Relaxed structures: GaAlAsSb

One point defect at a time was put into GaAlAsSb: Al vacancy; Ga-on-Al antisite; Al-on-As antisite. The perfect cell has 28 atoms. Its lattice was held, and the atoms relaxed.

A neutral Al vacancy in GaAlAsSb (R3m), 28-atom cell, relaxed in PBE (VASP):
{"group": "R3", "cell": {"a": 11.173, "c": 20.75}, "sites": [["Al", "9b", 0.0403, 0.2395, 0.6748], ["Al", "9b", 0.1457, 0.7198, 0.0081], ["As", "3a", 0, 0, 0.3741], ["As", "9b", 0.0457, 0.2307, 0.0353], ["As", "9b", 0.1393, 0.7079, 0.3747], ["Ga", "3a", 0, 0, 0.4929], ["Ga", "9b", 0.0473, 0.2394, 0.1536], ["Ga", "9b", 0.1502, 0.7096, 0.4952], ["Sb", "3a", 0, 0, 0.8953], ["Sb", "9b", 0.0496, 0.2401, 0.5432], ["Sb", "9b", 0.144, 0.7128, 0.8759]]}

A neutral Ga-on-Al antisite in GaAlAsSb (R3m), 28-atom cell, relaxed in PBE (VASP):
{"group": "R3", "cell": {"a": 11.173, "c": 20.75}, "sites": [["Al", "9b", 0.0475, 0.238, 0.672], ["Al", "9b", 0.1429, 0.7142, 0.0053], ["As", "3a", 0, 0, 0.3746], ["As", "9b", 0.0478, 0.2388, 0.0414], ["As", "9b", 0.1427, 0.7142, 0.3745], ["Ga", "3a", 0, 0, 0.004], ["Ga", "3a", 0, 0, 0.4949], ["Ga", "9b", 0.0475, 0.238, 0.1615], ["Ga", "9b", 0.1423, 0.7144, 0.4949], ["Sb", "3a", 0, 0, 0.8745], ["Sb", "9b", 0.0475, 0.238, 0.5421], ["Sb", "9b", 0.1429, 0.7142, 0.8755]]}

A neutral Al-on-As antisite in GaAlAsSb (R3m), 28-atom cell, spin-polarized, relaxed in PBE (VASP):
{"group": "R3", "cell": {"a": 11.173, "c": 20.75}, "sites": [["Al", "3a", 0, 0, 0.5781], ["Al", "3a", 0, 0, 0.9405], ["Al", "9b", 0.0439, 0.2369, 0.2439], ["Al", "9b", 0.1385, 0.7169, 0.5797], ["As", "9b", 0.0438, 0.2339, 0.613], ["As", "9b", 0.1421, 0.7091, 0.9445], ["Ga", "3a", 0, 0, 0.0623], ["Ga", "9b", 0.0464, 0.2361, 0.7331], ["Ga", "9b", 0.144, 0.7146, 0.0643], ["Sb", "3a", 0, 0, 0.4479], ["Sb", "9b", 0.0476, 0.2378, 0.1134], ["Sb", "9b", 0.1404, 0.7143, 0.4486]]}
